Ga2BN2Sb (P3m1)

Ga2BN2Sb was built from Ga2AlAs2Sb (P3m1; itself made from GaAs by substitution) by replacing As by N, then replacing Al by B.

How was it computed?
r2SCAN+rVV10: meta-GGA DFT (VASP), gave the structure

Computing times, on virtual CPUs of a shared Intel Xeon server
Method | k-points | One run
r2SCAN+rVV10 (VASP) | 13×13×3 | 3.3 min on 1 CPU
LAK (VASP) | 13×13×3 | 4.6 min on 1 CPU
One run is the wall time to compute the 6-atom cell from scratch, at fixed geometry with those k-points, plus any analysis of its bands, orbitals and charges, which differs between methods.

The density of states is a broadened average over interpolated bands, and can be 20% or more from the value at the Fermi level itself.

Where are the atoms?
data_Ga2BN2Sb
_symmetry_space_group_name_H-M 'P3m1'
_symmetry_Int_Tables_number 156
_cell_length_a 2.942
_cell_length_b 2.942
_cell_length_c 11.143
_cell_angle_alpha 90
_cell_angle_beta 90
_cell_angle_gamma 120
loop_
_atom_site_label
_atom_site_fract_x
_atom_site_fract_y
_atom_site_fract_z
B1 0.6667 0.3333 0.7432
Ga1 0 0 0.9618
Ga2 0.3333 0.6667 0.2064
N1 0 0 0.7827
N2 0.3333 0.6667 0.028
Sb1 0.6667 0.3333 0.528

What does the calculation predict?
Method | Formation energy (eV/atom) | Volume per atom (Å³) | Density of states at E_F (states/eV per atom)
r2SCAN+rVV10 | −0.096 | 13.92 | 0.13

It has no band gap in r2SCAN+rVV10.